ZrTaPd2Si4 (Pm)

This crystal was derived from ZrTiPd2Si4 (Pm; itself made from TiSi by substitution) by replacing Ti by Ta.

How was it computed?
VASP relaxed the cell in PBEsol, with PBE PAW potentials (Si, Zr_sv, Pd, Ta_pv), a 500 eV cutoff, Gaussian smearing of 0.1 eV.

Computing times, on virtual CPUs of a shared server
Method | k-points | One run
PBEsol (VASP) | 8×11×6 | 4 min on 1 CPU
One run is the wall time to compute the 8-atom cell from scratch, at fixed geometry with those k-points, plus any analysis of its bands, orbitals and charges, which differs between methods.

The density of states is a broadened average over interpolated bands, and can be 20% or more from the value at the Fermi level itself.

Where are the atoms?
data_ZrTaPd2Si4
_symmetry_space_group_name_H-M 'Pm'
_symmetry_Int_Tables_number 6
_cell_length_a 4.841
_cell_length_b 3.643
_cell_length_c 7.068
_cell_angle_alpha 90
_cell_angle_beta 91.2
_cell_angle_gamma 90
loop_
_atom_site_label
_atom_site_fract_x
_atom_site_fract_y
_atom_site_fract_z
Si1 0.8497 0.5 0.4562
Si2 0.1596 0 0.5659
Si3 0.3361 0 0.0508
Si4 0.6569 0.5 0.9435
Ta1 0.1481 0.5 0.8255
Zr1 0.3539 0.5 0.3267
Pd1 0.6523 0 0.6714
Pd2 0.8433 0 0.1599

What does the calculation predict?
Method | Formation energy (eV/atom) | Volume per atom (Å³) | Density of states at E_F (states/eV per atom)
PBEsol | −0.475 | 15.58 | 0.33

It has no band gap in PBEsol, and the states at the Fermi level are mainly Pd d, Ta d and Zr d.